Relaxed structures: Hf2PtGa

Superlattices of Hf2PtGa and Hf2PtAl were built with (001) interfaces. Each has n planes of Ga and then n of Al, and n was varied. Indices refer to the conventional cell of the ordered crystal (Pmmm). On the tetragonal axes of the simpler crystal in which Ga and Pt aren't told apart, (001) is of the type {100}. Each stands free: its atoms and lattice relaxed, so the two kinds of layer share one in-plane lattice. The two pure crystals are given unstrained, in the same structure.

Hf2PtGa (Pmmm), relaxed in r2SCAN (VASP):
{"group": "Pmmm", "cell": {"a": 3.128, "b": 3.884, "c": 5.882}, "sites": [["Ga", "1a", 0, 0, 0], ["Hf", "2t", 0.5, 0.5, 0.252], ["Pt", "1c", 0, 0, 0.5]]}

Hf2PtGa (Pmmm), relaxed in PBEsol (VASP):
{"group": "Pmmm", "cell": {"a": 3.05, "b": 3.88, "c": 5.911}, "sites": [["Ga", "1a", 0, 0, 0], ["Hf", "2t", 0.5, 0.5, 0.2518], ["Pt", "1c", 0, 0, 0.5]]}

Hf4Pt2AlGa (Pmmm), 1 + 1 superlattice, relaxed in PBEsol (VASP):
{"group": "Pmmm", "cell": {"a": 3.102, "b": 3.908, "c": 11.629}, "sites": [["Al", "1a", 0, 0, 0], ["Ga", "1c", 0, 0, 0.5], ["Hf", "2t", 0.5, 0.5, 0.1279], ["Hf", "2t", 0.5, 0.5, 0.3744], ["Pt", "2q", 0, 0, 0.2475]]}

Hf4Pt2AlGa (Pmmm), 2 + 2 superlattice, relaxed in r2SCAN (VASP):
{"group": "Pmmm", "cell": {"a": 3.114, "b": 3.911, "c": 23.564}, "sites": [["Al", "2q", 0, 0, 0.1249], ["Ga", "2q", 0, 0, 0.3748], ["Hf", "2t", 0.5, 0.5, 0.0618], ["Hf", "2t", 0.5, 0.5, 0.1886], ["Hf", "2t", 0.5, 0.5, 0.3126], ["Hf", "2t", 0.5, 0.5, 0.4379], ["Pt", "1a", 0, 0, 0], ["Pt", "1c", 0, 0, 0.5], ["Pt", "2q", 0, 0, 0.2483]]}

Hf4Pt2AlGa (Pmmm), 2 + 2 superlattice, relaxed in PBEsol (VASP):
{"group": "Pmmm", "cell": {"a": 3.069, "b": 3.897, "c": 23.547}, "sites": [["Al", "2q", 0, 0, 0.125], ["Ga", "2q", 0, 0, 0.3749], ["Hf", "2t", 0.5, 0.5, 0.0617], ["Hf", "2t", 0.5, 0.5, 0.1888], ["Hf", "2t", 0.5, 0.5, 0.3126], ["Hf", "2t", 0.5, 0.5, 0.438], ["Pt", "1a", 0, 0, 0], ["Pt", "1c", 0, 0, 0.5], ["Pt", "2q", 0, 0, 0.2488]]}

Hf2PtAl (Pmmm), relaxed in PBEsol (VASP):
{"group": "Pmmm", "cell": {"a": 3.103, "b": 3.958, "c": 5.774}, "sites": [["Al", "1a", 0, 0, 0], ["Hf", "2t", 0.5, 0.5, 0.2547], ["Pt", "1c", 0, 0, 0.5]]}
